Computed properties of SnZnSeTe (Pm)

SnZnSeTe was derived from SnGeSeTe (Pm; itself made from GeSe by substitution) by replacing Ge by Zn.

The geometry is from rVV10 (our DFT code, 420 eV cutoff) under symmetry constraints.

Computing times, on virtual CPUs of a shared Intel Xeon (Granite Rapids) server
Method | k-points | One run
rVV10 (our DFT code) | 8×9×3 | 3.8 min on 2 CPUs
One run is the wall time to compute the 8-atom cell from scratch, at fixed geometry with those k-points, plus any analysis of its bands, orbitals and charges, which differs between methods.

An atom moved by 2.6 Å as the cell relaxed, so its bonds may not be those that it was built with. The density of states is a broadened average over interpolated bands, and can be 20% or more from the value at the Fermi level itself. The geometry comes from the rVV10 functional, which tends to make lattice constants too large, by up to about 3%.

The crystal is monoclinic (Pm). Its primitive cell in extended XYZ format, in Å:
8
Lattice="4.4083 0 0.118 0 4.3925 0 0.2337 0 12.4561" pbc="T T T"
Zn 2.665 2.196 3.311
Zn 0.477 0 3.248
Se 3.203 0 7.812
Se 0.43 2.196 4.645
Sn 3.036 0 10.622
Sn 0.777 2.196 7.862
Te 0.845 2.196 10.989
Te 2.728 0 1.688

Method | Formation energy (eV/atom) | Volume per atom (Å³) | Density of states at E_F (states/eV per atom)
rVV10 | −0.337 | 30.13 | 0.14

It has no band gap in rVV10. Local-orbital LDA in the program CP2K disagrees on the volume per atom, giving 27.50 Å³.